Relaxed structures: Lu2Cu2SrPbSe6

In Lu2Cu2SrPbSe6, every Se atom was replaced by S or Te. Each began in the structure of Lu2Cu2SrPbSe6, and the atoms and the lattice relaxed within its symmetry.

Lu2Cu2SrPbSe6 (Amm2), relaxed in HSE06 (our DFT code):
{"group": "Amm2", "cell": {"a": 10.458, "b": 4.046, "c": 13.52}, "sites": [["Cu", "2a", 0, 0, 0.4705], ["Cu", "2b", 0.5, 0, 0.5278], ["Lu", "4c", 0.2495, 0, 0.0007], ["Pb", "2a", 0, 0, 0.7557], ["Se", "2a", 0, 0, 0.0799], ["Se", "2b", 0.5, 0, 0.921], ["Se", "4c", 0.1875, 0, 0.3616], ["Se", "4c", 0.3125, 0, 0.6368], ["Sr", "2b", 0.5, 0, 0.2471]]}

Lu2Cu2SrPbSe6 (Amm2), relaxed in r2SCAN+rVV10 (our DFT code):
{"group": "Amm2", "cell": {"a": 10.358, "b": 4.009, "c": 13.409}, "sites": [["Cu", "2a", 0, 0, 0.468], ["Cu", "2b", 0.5, 0, 0.5296], ["Lu", "4c", 0.2496, 0, 0.0008], ["Pb", "2a", 0, 0, 0.755], ["Se", "2a", 0, 0, 0.0779], ["Se", "2b", 0.5, 0, 0.9228], ["Se", "4c", 0.1888, 0, 0.3605], ["Se", "4c", 0.312, 0, 0.6379], ["Sr", "2b", 0.5, 0, 0.2483]]}

Lu2Cu2SrPbSe6 (Amm2), relaxed in AM05 (SIESTA):
{"group": "Amm2", "cell": {"a": 10.263, "b": 3.996, "c": 13.384}, "sites": [["Cu", "2a", 0, 0, 0.4679], ["Cu", "2b", 0.5, 0, 0.5292], ["Lu", "4c", 0.2496, 0, 0.001], ["Pb", "2a", 0, 0, 0.7588], ["Se", "2a", 0, 0, 0.0788], ["Se", "2b", 0.5, 0, 0.9211], ["Se", "4c", 0.193, 0, 0.3593], ["Se", "4c", 0.309, 0, 0.639], ["Sr", "2b", 0.5, 0, 0.2458]]}

Lu2Cu2SrPbS6 (Amm2), relaxed in PBEsol (our DFT code):
{"group": "Amm2", "cell": {"a": 9.892, "b": 3.832, "c": 12.8}, "sites": [["Cu", "2a", 0, 0, 0.4682], ["Cu", "2b", 0.5, 0, 0.5281], ["Lu", "4c", 0.2499, 0, 0.001], ["Pb", "2a", 0, 0, 0.7523], ["S", "2a", 0, 0, 0.0749], ["S", "2b", 0.5, 0, 0.9248], ["S", "4c", 0.1876, 0, 0.3627], ["S", "4c", 0.3147, 0, 0.6364], ["Sr", "2b", 0.5, 0, 0.2515]]}

Lu2Cu2SrPbS6 (Amm2), relaxed in r2SCAN (our DFT code):
{"group": "Amm2", "cell": {"a": 10.023, "b": 3.88, "c": 12.97}, "sites": [["Cu", "2a", 0, 0, 0.4685], ["Cu", "2b", 0.5, 0, 0.528], ["Lu", "4c", 0.25, 0, 0.001], ["Pb", "2a", 0, 0, 0.7511], ["S", "2a", 0, 0, 0.0745], ["S", "2b", 0.5, 0, 0.9254], ["S", "4c", 0.1868, 0, 0.3647], ["S", "4c", 0.3154, 0, 0.6347], ["Sr", "2b", 0.5, 0, 0.2516]]}

Lu2Cu2SrPbS6 (Amm2), relaxed in r2SCAN+rVV10 (our DFT code):
{"group": "Amm2", "cell": {"a": 9.964, "b": 3.863, "c": 12.879}, "sites": [["Cu", "2a", 0, 0, 0.4676], ["Cu", "2b", 0.5, 0, 0.529], ["Lu", "4c", 0.25, 0, 0.001], ["Pb", "2a", 0, 0, 0.7507], ["S", "2a", 0, 0, 0.0743], ["S", "2b", 0.5, 0, 0.9257], ["S", "4c", 0.1878, 0, 0.3634], ["S", "4c", 0.3144, 0, 0.636], ["Sr", "2b", 0.5, 0, 0.252]]}

Lu2Cu2SrPbS6 (Amm2), relaxed in AM05 (SIESTA):
{"group": "Amm2", "cell": {"a": 9.872, "b": 3.848, "c": 12.838}, "sites": [["Cu", "2a", 0, 0, 0.4683], ["Cu", "2b", 0.5, 0, 0.528], ["Lu", "4c", 0.2499, 0, 0.0011], ["Pb", "2a", 0, 0, 0.7534], ["S", "2a", 0, 0, 0.0746], ["S", "2b", 0.5, 0, 0.9248], ["S", "4c", 0.1902, 0, 0.3626], ["S", "4c", 0.3127, 0, 0.6365], ["Sr", "2b", 0.5, 0, 0.2506]]}

Lu2Cu2SrPbTe6 (Amm2), relaxed in PBEsol (our DFT code):
{"group": "Amm2", "cell": {"a": 10.954, "b": 4.223, "c": 14.233}, "sites": [["Cu", "2a", 0, 0, 0.4699], ["Cu", "2b", 0.5, 0, 0.5313], ["Lu", "4c", 0.2486, 0, 0.9998], ["Pb", "2a", 0, 0, 0.7598], ["Sr", "2b", 0.5, 0, 0.2425], ["Te", "2a", 0, 0, 0.0819], ["Te", "2b", 0.5, 0, 0.921], ["Te", "4c", 0.1878, 0, 0.3564], ["Te", "4c", 0.3085, 0, 0.6405]]}

Lu2Cu2SrPbTe6 (Amm2), relaxed in r2SCAN (our DFT code):
{"group": "Amm2", "cell": {"a": 11.169, "b": 4.289, "c": 14.468}, "sites": [["Cu", "2a", 0, 0, 0.4709], ["Cu", "2b", 0.5, 0, 0.5299], ["Lu", "4c", 0.2488, 0, 0.0001], ["Pb", "2a", 0, 0, 0.7587], ["Sr", "2b", 0.5, 0, 0.2434], ["Te", "2a", 0, 0, 0.0811], ["Te", "2b", 0.5, 0, 0.9214], ["Te", "4c", 0.1855, 0, 0.3595], ["Te", "4c", 0.3115, 0, 0.6377]]}

Lu2Cu2SrPbTe6 (Amm2), relaxed in r2SCAN+rVV10 (our DFT code):
{"group": "Amm2", "cell": {"a": 11.081, "b": 4.264, "c": 14.347}, "sites": [["Cu", "2a", 0, 0, 0.4702], ["Cu", "2b", 0.5, 0, 0.5308], ["Lu", "4c", 0.2488, 0, 0], ["Pb", "2a", 0, 0, 0.7583], ["Sr", "2b", 0.5, 0, 0.2437], ["Te", "2a", 0, 0, 0.0812], ["Te", "2b", 0.5, 0, 0.9215], ["Te", "4c", 0.1866, 0, 0.3581], ["Te", "4c", 0.3102, 0, 0.6391]]}

Lu2Cu2SrPbTe6 (Amm2), relaxed in AM05 (SIESTA):
{"group": "Amm2", "cell": {"a": 10.946, "b": 4.239, "c": 14.251}, "sites": [["Cu", "2a", 0, 0, 0.4697], ["Cu", "2b", 0.5, 0, 0.5321], ["Lu", "4c", 0.2484, 0, 0.9999], ["Pb", "2a", 0, 0, 0.7615], ["Sr", "2b", 0.5, 0, 0.2395], ["Te", "2a", 0, 0, 0.0827], ["Te", "2b", 0.5, 0, 0.9202], ["Te", "4c", 0.1913, 0, 0.3562], ["Te", "4c", 0.3057, 0, 0.6411]]}

Lu2Cu2SrPbS6 (Amm2), held on the lattice of Lu2Cu2SrPbSe6, relaxed in HSE06 (our DFT code):
{"group": "Amm2", "cell": {"a": 10.458, "b": 4.047, "c": 13.519}, "sites": [["Cu", "2a", 0, 0, 0.4781], ["Cu", "2b", 0.5, 0, 0.5192], ["Lu", "4c", 0.2494, 0, 0.0011], ["Pb", "2a", 0, 0, 0.7577], ["S", "2a", 0, 0, 0.0791], ["S", "2b", 0.5, 0, 0.9204], ["S", "4c", 0.1794, 0, 0.3732], ["S", "4c", 0.3213, 0, 0.6253], ["Sr", "2b", 0.5, 0, 0.2465]]}

Lu2Cu2SrPbS6 (Amm2), held on the lattice of Lu2Cu2SrPbSe6, relaxed in PBEsol (our DFT code):
{"group": "Amm2", "cell": {"a": 10.279, "b": 3.977, "c": 13.328}, "sites": [["Cu", "2a", 0, 0, 0.4756], ["Cu", "2b", 0.5, 0, 0.5205], ["Lu", "4c", 0.2493, 0, 0.0013], ["Pb", "2a", 0, 0, 0.7589], ["S", "2a", 0, 0, 0.0762], ["S", "2b", 0.5, 0, 0.9225], ["S", "4c", 0.1802, 0, 0.3712], ["S", "4c", 0.3214, 0, 0.6271], ["Sr", "2b", 0.5, 0, 0.2473]]}

Lu2Cu2SrPbS6 (Amm2), held on the lattice of Lu2Cu2SrPbSe6, relaxed in r2SCAN (our DFT code):
{"group": "Amm2", "cell": {"a": 10.428, "b": 4.029, "c": 13.512}, "sites": [["Cu", "2a", 0, 0, 0.475], ["Cu", "2b", 0.5, 0, 0.5211], ["Lu", "4c", 0.2495, 0, 0.0013], ["Pb", "2a", 0, 0, 0.7574], ["S", "2a", 0, 0, 0.0758], ["S", "2b", 0.5, 0, 0.923], ["S", "4c", 0.1801, 0, 0.373], ["S", "4c", 0.3216, 0, 0.6256], ["Sr", "2b", 0.5, 0, 0.2478]]}

Lu2Cu2SrPbS6 (Amm2), held on the lattice of Lu2Cu2SrPbSe6, relaxed in r2SCAN+rVV10 (our DFT code):
{"group": "Amm2", "cell": {"a": 10.358, "b": 4.009, "c": 13.409}, "sites": [["Cu", "2a", 0, 0, 0.4734], ["Cu", "2b", 0.5, 0, 0.5229], ["Lu", "4c", 0.2497, 0, 0.0012], ["Pb", "2a", 0, 0, 0.7547], ["S", "2a", 0, 0, 0.0755], ["S", "2b", 0.5, 0, 0.924], ["S", "4c", 0.1816, 0, 0.3714], ["S", "4c", 0.3201, 0, 0.6277], ["Sr", "2b", 0.5, 0, 0.249]]}

Lu2Cu2SrPbS6 (Amm2), held on the lattice of Lu2Cu2SrPbSe6, relaxed in AM05 (SIESTA):
{"group": "Amm2", "cell": {"a": 10.262, "b": 3.996, "c": 13.383}, "sites": [["Cu", "2a", 0, 0, 0.4754], ["Cu", "2b", 0.5, 0, 0.5209], ["Lu", "4c", 0.2493, 0, 0.0014], ["Pb", "2a", 0, 0, 0.7595], ["S", "2a", 0, 0, 0.0758], ["S", "2b", 0.5, 0, 0.9228], ["S", "4c", 0.1825, 0, 0.3709], ["S", "4c", 0.3196, 0, 0.6274], ["Sr", "2b", 0.5, 0, 0.2464]]}
